Relaxed structures: LiGaMn2O6

In LiGaMn2O6, the spins of the Mn atoms were started parallel, alternating in sign from one plane of Mn to the next, or absent. The atoms, the lattice and the sizes of the moments relaxed in each state.

LiGaMn2O6 (R3), spins ferromagnetic, relaxed in r2SCAN (VASP):
{"group": "R3", "cell": {"a": 4.899, "c": 13.165}, "sites": [["Ga", "3a", 0, 0, 0.5032], ["Li", "3a", 0, 0, 0], ["Mn", "3a", 0, 0, 0.2099], ["Mn", "3a", 0, 0, 0.7089], ["O", "9b", 0.0338, 0.345, 0.7814], ["O", "9b", 0.0509, 0.6994, 0.2786]]}

LiGaMn2O6 (R3), spins ferromagnetic, relaxed in PBEsol (VASP):
{"group": "R3", "cell": {"a": 4.894, "c": 13.117}, "sites": [["Ga", "3a", 0, 0, 0.5023], ["Li", "3a", 0, 0, 0.9994], ["Mn", "3a", 0, 0, 0.2106], ["Mn", "3a", 0, 0, 0.7094], ["O", "9b", 0.0349, 0.3447, 0.7814], ["O", "9b", 0.0516, 0.7013, 0.2787]]}

LiGaMn2O6 (R3), spins alternating (0001) planes, relaxed in r2SCAN (VASP):
{"group": "R3", "cell": {"a": 4.896, "c": 13.142}, "sites": [["Ga", "3a", 0, 0, 0.5028], ["Li", "3a", 0, 0, 0.9992], ["Mn", "3a", 0, 0, 0.2087], ["Mn", "3a", 0, 0, 0.7077], ["O", "9b", 0.0329, 0.3431, 0.782], ["O", "9b", 0.0514, 0.7014, 0.2792]]}

LiGaMn2O6 (R3), spins alternating (0001) planes, relaxed in PBEsol (VASP):
{"group": "R3", "cell": {"a": 4.891, "c": 13.059}, "sites": [["Ga", "3a", 0, 0, 0.4989], ["Li", "3a", 0, 0, 0.0023], ["Mn", "3a", 0, 0, 0.2931], ["Mn", "3a", 0, 0, 0.7913], ["O", "9b", 0.0082, 0.367, 0.5508], ["O", "9b", 0.0144, 0.6285, 0.0533]]}

LiGaMn2O6 (R3), no spin, relaxed in r2SCAN (VASP):
{"group": "R3", "cell": {"a": 4.885, "c": 12.9}, "sites": [["Ga", "3a", 0, 0, 0.5078], ["Li", "3a", 0, 0, 0.9983], ["Mn", "3a", 0, 0, 0.2994], ["Mn", "3a", 0, 0, 0.7877], ["O", "9b", 0.0058, 0.3668, 0.5504], ["O", "9b", 0.0065, 0.6201, 0.0512]]}

LiGaMn2O6 (R3), no spin, relaxed in PBEsol (VASP):
{"group": "R3", "cell": {"a": 4.892, "c": 12.794}, "sites": [["Ga", "3a", 0, 0, 0.4879], ["Li", "3a", 0, 0, 0.0018], ["Mn", "3a", 0, 0, 0.2132], ["Mn", "3a", 0, 0, 0.6991], ["O", "9b", 0.035, 0.3394, 0.7834], ["O", "9b", 0.0528, 0.7144, 0.2833]]}
